Relaxed structures: ZrF4

Sheets with different numbers of (010) layers were taken from layered ZrF4, stacked as in the bulk. Each sheet stands free in vacuum, and its atoms and in-plane lattice relaxed.

ZrF4 (Ccce), relaxed in HSE06+D3 (VASP):
{"group": "Ccce", "origin": 2, "cell": {"a": 4.981, "b": 9.998, "c": 4.974}, "sites": [["F", "16i", 0.1853, 0.1413, 0.5633], ["Zr", "4a", 0, 0.25, 0.25]]}

ZrF4 (Ccce), relaxed in rVV10 (our DFT code):
{"group": "Ccce", "origin": 2, "cell": {"a": 5.036, "b": 9.833, "c": 5.015}, "sites": [["F", "16i", 0.1824, 0.1376, 0.5649], ["Zr", "4a", 0, 0.25, 0.25]]}

ZrF4 (Ccce), relaxed in r2SCAN+D3(BJ) (our DFT code):
{"group": "Ccce", "origin": 2, "cell": {"a": 4.975, "b": 9.849, "c": 4.962}, "sites": [["F", "16i", 0.1825, 0.1394, 0.5656], ["Zr", "4a", 0, 0.25, 0.25]]}

ZrF4 (Ccce), relaxed in r2SCAN+D3(BJ)-ATM (our DFT code):
{"group": "Ccce", "origin": 2, "cell": {"a": 4.977, "b": 9.894, "c": 4.962}, "sites": [["F", "16i", 0.1826, 0.1399, 0.5653], ["Zr", "4a", 0, 0.25, 0.25]]}

A sheet of ZrF4 (Ccce), 1 layer, relaxed in HSE06+D3 (VASP):
10
Lattice="4.9792 0 0 0 4.9792 0 0 0 15.211" pbc="T T F"
F 0.311 0.311 6.513
F 2.178 2.178 6.513
F 4.668 2.801 6.513
F 2.801 4.668 6.513
Zr 3.734 1.245 7.605
Zr 1.245 3.734 7.605
F 2.178 0.311 8.698
F 0.311 2.178 8.698
F 2.801 2.801 8.698
F 4.668 4.668 8.698

A sheet of ZrF4 (Ccce), 1 layer, relaxed in rVV10 (our DFT code):
10
Lattice="5.025 0 0 0 5.025 0 0 0 15.211" pbc="T T F"
F 0.324 0.324 6.494
F 2.188 2.188 6.494
F 4.701 2.837 6.494
F 2.837 4.701 6.494
Zr 3.769 1.256 7.605
Zr 1.256 3.769 7.605
F 2.188 0.324 8.717
F 0.324 2.188 8.717
F 2.837 2.837 8.717
F 4.701 4.701 8.717

A sheet of ZrF4 (Ccce), 1 layer, relaxed in r2SCAN+D3(BJ) (our DFT code):
10
Lattice="4.9676 0 0 0 4.9676 0 0 0 15.211" pbc="T T F"
F 0.324 0.324 6.511
F 2.16 2.16 6.511
F 4.644 2.807 6.511
F 2.807 4.644 6.511
Zr 3.726 1.242 7.605
Zr 1.242 3.726 7.605
F 2.16 0.324 8.7
F 0.324 2.16 8.7
F 2.807 2.807 8.7
F 4.644 4.644 8.7

A sheet of ZrF4 (Ccce), 1 layer, relaxed in r2SCAN+D3(BJ)-ATM (our DFT code):
10
Lattice="4.9678 0 0 0 4.9678 0 0 0 15.211" pbc="T T F"
F 0.324 0.324 6.511
F 2.16 2.16 6.511
F 4.644 2.808 6.511
F 2.808 4.644 6.511
Zr 3.726 1.242 7.605
Zr 1.242 3.726 7.605
F 2.16 0.324 8.7
F 0.324 2.16 8.7
F 2.808 2.808 8.7
F 4.644 4.644 8.7

A sheet of ZrF4 (Ccce), 2 layers, relaxed in HSE06+D3 (VASP):
20
Lattice="4.9793 0 0 0 4.9756 0 0 0 20.1276" pbc="T T F"
F 0.312 0.311 6.423
F 2.177 2.177 6.423
F 4.667 2.799 6.423
F 2.802 4.665 6.423
Zr 3.734 1.244 7.515
Zr 1.245 3.732 7.515
F 2.171 0.314 8.603
F 0.318 2.174 8.603
F 2.808 2.802 8.603
F 4.661 4.662 8.603
F 2.808 0.314 11.525
F 4.661 2.174 11.525
F 2.171 2.802 11.525
F 0.318 4.662 11.525
Zr 1.245 1.244 12.613
Zr 3.734 3.732 12.613
F 4.667 0.311 13.705
F 2.802 2.177 13.705
F 0.312 2.799 13.705
F 2.177 4.665 13.705

A sheet of ZrF4 (Ccce), 2 layers, relaxed in rVV10 (our DFT code):
20
Lattice="5.0301 0 0 0 5.0203 0 0 0 20.1276" pbc="T T F"
F 0.326 0.322 6.484
F 2.189 2.188 6.484
F 4.704 2.832 6.484
F 2.841 4.698 6.484
Zr 3.773 1.255 7.596
Zr 1.258 3.765 7.596
F 2.178 0.327 8.702
F 0.337 2.183 8.702
F 2.852 2.837 8.702
F 4.693 4.693 8.702
F 2.852 0.327 11.426
F 4.693 2.183 11.426
F 2.178 2.837 11.426
F 0.337 4.693 11.426
Zr 1.258 1.255 12.532
Zr 3.773 3.765 12.532
F 4.704 0.322 13.644
F 2.841 2.188 13.644
F 0.326 2.832 13.644
F 2.189 4.698 13.644

A sheet of ZrF4 (Ccce), 2 layers, relaxed in r2SCAN+D3(BJ) (our DFT code):
20
Lattice="4.9711 0 0 0 4.9639 0 0 0 20.1276" pbc="T T F"
F 0.325 0.322 6.499
F 2.16 2.16 6.499
F 4.646 2.804 6.499
F 2.811 4.642 6.499
Zr 3.728 1.241 7.593
Zr 1.243 3.723 7.593
F 2.151 0.326 8.682
F 0.334 2.156 8.682
F 2.82 2.808 8.682
F 4.637 4.638 8.682
F 2.82 0.326 11.445
F 4.637 2.156 11.445
F 2.151 2.808 11.445
F 0.334 4.638 11.445
Zr 1.243 1.241 12.535
Zr 3.728 3.723 12.535
F 4.646 0.322 13.629
F 2.811 2.16 13.629
F 0.325 2.804 13.629
F 2.16 4.642 13.629

A sheet of ZrF4 (Ccce), 2 layers, relaxed in r2SCAN+D3(BJ)-ATM (our DFT code):
20
Lattice="4.972 0 0 0 4.965 0 0 0 20.1276" pbc="T T F"
F 0.325 0.322 6.49
F 2.161 2.161 6.49
F 4.647 2.804 6.49
F 2.811 4.643 6.49
Zr 3.729 1.241 7.584
Zr 1.243 3.724 7.584
F 2.152 0.326 8.673
F 0.334 2.157 8.673
F 2.82 2.808 8.673
F 4.638 4.639 8.673
F 2.82 0.326 11.454
F 4.638 2.157 11.454
F 2.152 2.808 11.454
F 0.334 4.639 11.454
Zr 1.243 1.241 12.544
Zr 3.729 3.724 12.544
F 4.647 0.322 13.638
F 2.811 2.161 13.638
F 0.325 2.804 13.638
F 2.161 4.643 13.638

A sheet of ZrF4 (Ccce), 3 layers, relaxed in HSE06+D3 (VASP):
30
Lattice="4.9804 0 0 0 4.9744 0 0 0 25.0443" pbc="T T F"
F 0.313 0.311 6.414
F 2.177 2.177 6.414
F 4.667 2.798 6.414
F 2.803 4.664 6.414
Zr 3.735 1.244 7.505
Zr 1.245 3.731 7.505
F 2.17 0.314 8.592
F 0.32 2.173 8.592
F 2.81 2.802 8.592
F 4.661 4.66 8.592
F 2.811 0.314 11.436
F 4.66 2.173 11.436
F 2.169 2.801 11.436
F 0.321 4.66 11.436
Zr 1.245 1.244 12.522
Zr 3.735 3.731 12.522
F 4.66 0.314 13.608
F 2.811 2.173 13.608
F 0.321 2.801 13.608
F 2.169 4.66 13.608
F 0.32 0.314 16.452
F 2.17 2.173 16.452
F 4.661 2.802 16.452
F 2.81 4.66 16.452
Zr 3.735 1.244 17.539
Zr 1.245 3.731 17.539
F 2.177 0.311 18.63
F 0.313 2.177 18.63
F 2.803 2.798 18.63
F 4.667 4.664 18.63

A sheet of ZrF4 (Ccce), 3 layers, relaxed in rVV10 (our DFT code):
30
Lattice="5.032 0 0 0 5.0188 0 0 0 25.0443" pbc="T T F"
F 0.327 0.322 6.48
F 2.189 2.188 6.48
F 4.705 2.831 6.48
F 2.843 4.697 6.48
Zr 3.774 1.255 7.592
Zr 1.258 3.764 7.592
F 2.178 0.327 8.698
F 0.338 2.182 8.698
F 2.854 2.836 8.698
F 4.694 4.692 8.698
F 2.855 0.326 11.416
F 4.693 2.184 11.416
F 2.177 2.835 11.416
F 0.339 4.693 11.416
Zr 1.258 1.255 12.522
Zr 3.774 3.764 12.522
F 4.693 0.326 13.628
F 2.855 2.184 13.628
F 0.339 2.835 13.628
F 2.177 4.693 13.628
F 0.338 0.327 16.346
F 2.178 2.182 16.346
F 4.694 2.836 16.346
F 2.854 4.692 16.346
Zr 3.774 1.255 17.452
Zr 1.258 3.764 17.452
F 2.189 0.322 18.564
F 0.327 2.188 18.564
F 2.843 2.831 18.564
F 4.705 4.697 18.564

A sheet of ZrF4 (Ccce), 3 layers, relaxed in r2SCAN+D3(BJ) (our DFT code):
30
Lattice="4.973 0 0 0 4.9619 0 0 0 25.0443" pbc="T T F"
F 0.326 0.321 6.495
F 2.161 2.16 6.495
F 4.647 2.802 6.495
F 2.812 4.641 6.495
Zr 3.73 1.24 7.59
Zr 1.243 3.721 7.59
F 2.151 0.326 8.678
F 0.335 2.155 8.678
F 2.822 2.807 8.678
F 4.638 4.636 8.678
F 2.823 0.324 11.433
F 4.637 2.157 11.433
F 2.15 2.805 11.433
F 0.336 4.638 11.433
Zr 1.243 1.24 12.522
Zr 3.73 3.721 12.522
F 4.637 0.324 13.611
F 2.823 2.157 13.611
F 0.336 2.805 13.611
F 2.15 4.638 13.611
F 0.335 0.326 16.366
F 2.151 2.155 16.366
F 4.638 2.807 16.366
F 2.822 4.636 16.366
Zr 3.73 1.24 17.455
Zr 1.243 3.721 17.455
F 2.161 0.321 18.549
F 0.326 2.16 18.549
F 2.812 2.802 18.549
F 4.647 4.641 18.549

A sheet of ZrF4 (Ccce), 3 layers, relaxed in r2SCAN+D3(BJ)-ATM (our DFT code):
30
Lattice="4.9732 0 0 0 4.9639 0 0 0 25.0443" pbc="T T F"
F 0.325 0.322 6.458
F 2.161 2.16 6.458
F 4.648 2.804 6.458
F 2.812 4.642 6.458
Zr 3.73 1.241 7.552
Zr 1.243 3.723 7.552
F 2.153 0.326 8.642
F 0.334 2.156 8.642
F 2.821 2.808 8.642
F 4.639 4.638 8.642
F 2.821 0.325 11.432
F 4.639 2.157 11.432
F 2.152 2.807 11.432
F 0.334 4.639 11.432
Zr 1.243 1.241 12.522
Zr 3.73 3.723 12.522
F 4.639 0.325 13.612
F 2.821 2.157 13.612
F 0.334 2.807 13.612
F 2.152 4.639 13.612
F 0.334 0.326 16.403
F 2.153 2.156 16.403
F 4.639 2.808 16.403
F 2.821 4.638 16.403
Zr 3.73 1.241 17.492
Zr 1.243 3.723 17.492
F 2.161 0.322 18.586
F 0.325 2.16 18.586
F 2.812 2.804 18.586
F 4.648 4.642 18.586
